Relaxed structures: InGaAs2

Films of InGaAs2 with (100) faces were cut to different thicknesses. Each has the bulk's composition, and bare surfaces. Indices refer to the conventional cell of the ordered crystal (C2). On the cubic axes of the simpler crystal in which Ga and In aren't told apart, (100) is of the type {110}. The in-plane lattice was held at the bulk's, and all atoms relaxed.

InGaAs2 (C2), relaxed in PBE (GPAW):
{"group": "C2", "cell": {"a": 13.318, "b": 5.959, "c": 8.466, "beta": 108.22}, "sites": [["As", "4c", 0.0085, 0.6668, 0.7652], ["As", "4c", 0.1654, 0.1835, 0.0731], ["As", "4c", 0.1679, 0.1477, 0.5943], ["Ga", "2a", 0, 0.4201, 0], ["Ga", "4c", 0.1685, 0.9185, 0.8424], ["In", "2b", 0, 0.415, 0.5], ["In", "4c", 0.1653, 0.916, 0.3251]]}

The (100) surface of InGaAs2 (C2), 8.4 Å film, relaxed in PBE (GPAW):
16
Lattice="5.9587 0 0 0 8.466 0 0 0 19.5402" pbc="T T F"
As 0.914 8.397 6.258
As 1.112 4.41 6.421
In 5.741 2.199 7.063
Ga 5.753 6.379 7.144
In 2.314 8.457 8.547
Ga 2.344 4.337 8.602
As 3.734 2.25 8.767
As 3.915 6.313 8.804
As 0.936 4.373 10.736
As 0.755 8.435 10.773
Ga 5.324 6.349 10.938
In 5.293 2.229 10.994
Ga 2.773 4.307 12.396
In 2.762 0.021 12.477
As 4.091 6.275 13.119
As 3.893 2.288 13.282

The (100) surface of InGaAs2 (C2), 14.8 Å film, relaxed in PBE (GPAW):
28
Lattice="5.9587 0 0 0 8.466 0 0 0 25.8656" pbc="T T F"
As 0.978 8.397 6.25
As 1.195 4.412 6.467
In 5.8 2.2 7.034
Ga 5.813 6.38 7.12
In 2.362 8.442 8.558
As 3.758 2.25 8.7
Ga 2.388 4.351 8.677
As 3.973 6.313 8.773
In 5.378 2.222 10.829
As 1.015 4.37 10.821
As 0.841 8.437 10.775
Ga 5.406 6.354 10.856
In 2.39 0.069 12.933
Ga 2.409 4.302 12.933
As 3.888 6.326 12.854
As 3.888 2.278 13.012
Ga 5.406 2.249 15.009
As 1.015 4.234 15.044
In 5.378 6.382 15.036
As 0.841 0.166 15.091
As 3.973 2.291 17.092
Ga 2.388 4.252 17.189
As 3.758 6.353 17.165
In 2.362 0.162 17.307
Ga 5.813 2.223 18.745
In 5.8 6.403 18.832
As 1.195 4.191 19.398
As 0.978 0.206 19.615

The (100) surface of InGaAs2 (C2), 21.1 Å film, relaxed in PBE (GPAW):
40
Lattice="5.9587 0 0 0 8.466 0 0 0 32.1909" pbc="T T F"
As 0.995 8.398 6.244
As 1.216 4.407 6.465
In 5.819 2.198 7.042
Ga 5.837 6.378 7.118
In 2.388 8.442 8.545
As 3.783 2.248 8.717
Ga 2.411 4.347 8.673
As 3.995 6.311 8.77
As 1.034 4.368 10.815
As 0.863 8.436 10.758
In 5.4 2.219 10.853
Ga 5.426 6.354 10.857
In 2.418 0.07 12.906
Ga 2.442 4.301 12.911
As 3.917 6.325 12.859
As 3.915 2.279 13.045
As 0.826 0.167 15.034
As 1.046 4.231 15.02
Ga 5.423 2.268 15.067
In 5.407 6.362 15.052
In 2.427 0.16 17.139
Ga 2.444 4.253 17.124
As 4.025 2.291 17.171
As 3.805 6.354 17.157
As 0.936 4.242 19.146
As 0.938 0.196 19.332
Ga 5.421 2.22 19.279
In 5.397 6.451 19.285
Ga 2.447 0.168 21.334
In 2.42 4.303 21.338
As 4.014 2.153 21.376
As 3.842 6.552 21.432
As 1.015 0.211 23.421
Ga 5.391 2.174 23.518
As 0.804 4.273 23.474
In 5.367 6.546 23.645
Ga 2.857 0.144 25.072
In 2.84 4.323 25.149
As 4.195 2.114 25.725
As 3.974 6.59 25.947
